Mg2Cd3S4Te (I-4m2)

The starting structure is that of Cd5S4Te (I-4m2), with 2/5 of the Cd replaced by Mg in one ordered arrangement.

How was it computed?
The geometry is from PBEsol (VASP, 450 eV cutoff) under symmetry constraints. Single-point runs followed with the hybrid HSE06 (VASP). Values from the machine-learned potential PET-OMat-S and r2SCAN (VASP) follow a separate relaxation.

Computing times, on virtual CPUs of a shared server
Method | k-points | Work | Runs | Total CPU time
PBEsol (VASP) | 6×6×6 | 3 cells of 10 atoms, relaxed, some with phonons, elastic constants and permittivity | 92 | 10 h
r2SCAN (VASP) | 6×6×6 | 2 cells of 10 atoms, relaxed | 17 | 83 min
HSE06 (VASP) | 3×3×3 | 3 cells of 10 atoms, fixed geometry | 3 | 55 min
PET-OMat-S | n/a | 3 cells of 10 atoms, relaxed, with phonons and elastic constants | 175 | 1.2 min
This crystal was computed as one of a series. A total includes any relaxation, mostly from another method's geometry, and further runs for band edges, spin states, other properties or references, whose cells and meshes can differ.

Spin-orbit coupling is left out of the properties listed below, though the crystal holds Te. The formation energy's elemental references include the S8 molecule.

What does the calculation predict?
Property | Method and value
Band gap (eV) | PBEsol gives 0.86, HSE06 gives 1.85, r2SCAN gives 1.33
Formation energy (eV/atom) | PBEsol gives −0.863, PET-OMat-S gives −0.892, r2SCAN gives −1.063
Volume per atom (Å³) | PBEsol gives 25.47, PET-OMat-S gives 26.66, r2SCAN gives 25.97
Bulk modulus (GPa) | PBEsol gives 55, PET-OMat-S gives 49
Harmonic-mean electron mass (m_e) | PBEsol gives 0.152
Harmonic-mean hole mass (m_e) | PBEsol gives 0.54

In PBEsol the gap is indirect; the valence edge is mainly Te p; the conduction edge is mainly Cd s and S s.

What is known of its stability?
At 0 K, PBEsol finds no imaginary vibration at the zone centre.

Where are the atoms?
data_Mg2Cd3S4Te
_symmetry_space_group_name_H-M 'I-4m2'
_symmetry_Int_Tables_number 119
_cell_length_a 4.206
_cell_length_b 4.206
_cell_length_c 28.804
_cell_angle_alpha 90
_cell_angle_beta 90
_cell_angle_gamma 90
loop_
_atom_site_label
_atom_site_fract_x
_atom_site_fract_y
_atom_site_fract_z
Mg1 0 0 0.4064
S1 0 0.5 0.138
S2 0.5 0 0.0493
Cd1 0 0 0.1877
Cd2 0 0 0
Te1 0.5 0 0.25

Mg has 4 S at 2.46 Å.